Relaxed structures: Ru4CuAl5

In Ru4CuAl5, every Ru atom was replaced by Ag or W. Each began in the structure of Ru4CuAl5, and the atoms and the lattice relaxed within its symmetry.

Ag4CuAl5 (P4/mmm), relaxed in r2SCAN:
{"group": "P4/mmm", "cell": {"a": 2.856, "c": 19.367}, "sites": [["Ag", "2g", 0, 0, 0.1866], ["Ag", "2g", 0, 0, 0.3952], ["Al", "1d", 0.5, 0.5, 0.5], ["Al", "2h", 0.5, 0.5, 0.0818], ["Al", "2h", 0.5, 0.5, 0.2904], ["Cu", "1a", 0, 0, 0]]}

Ag4CuAl5 (P4/mmm), relaxed in PBEsol:
{"group": "P4/mmm", "cell": {"a": 2.866, "c": 18.966}, "sites": [["Ag", "2g", 0, 0, 0.1871], ["Ag", "2g", 0, 0, 0.3952], ["Al", "1d", 0.5, 0.5, 0.5], ["Al", "2h", 0.5, 0.5, 0.083], ["Al", "2h", 0.5, 0.5, 0.2908], ["Cu", "1a", 0, 0, 0]]}

W4CuAl5 (P4/mmm), unstable to distortion according to a learned potential, relaxed in PBEsol:
{"group": "P4/mmm", "cell": {"a": 3.298, "c": 13.729}, "sites": [["Al", "1d", 0.5, 0.5, 0.5], ["Al", "2h", 0.5, 0.5, 0.1], ["Al", "2h", 0.5, 0.5, 0.2979], ["Cu", "1a", 0, 0, 0], ["W", "2g", 0, 0, 0.2053], ["W", "2g", 0, 0, 0.391]]}

Ag4CuAl5 (P4/mmm), held on the lattice of Ru4CuAl5, relaxed in r2SCAN:
{"group": "P4/mmm", "cell": {"a": 3.011, "c": 14.58}, "sites": [["Ag", "2g", 0, 0, 0.1909], ["Ag", "2g", 0, 0, 0.3978], ["Al", "1d", 0.5, 0.5, 0.5], ["Al", "2h", 0.5, 0.5, 0.0875], ["Al", "2h", 0.5, 0.5, 0.2942], ["Cu", "1a", 0, 0, 0]]}

Ag4CuAl5 (P4/mmm), held on the lattice of Ru4CuAl5, relaxed in PBEsol:
{"group": "P4/mmm", "cell": {"a": 3.005, "c": 14.542}, "sites": [["Ag", "2g", 0, 0, 0.1909], ["Ag", "2g", 0, 0, 0.3977], ["Al", "1d", 0.5, 0.5, 0.5], ["Al", "2h", 0.5, 0.5, 0.0877], ["Al", "2h", 0.5, 0.5, 0.2941], ["Cu", "1a", 0, 0, 0]]}
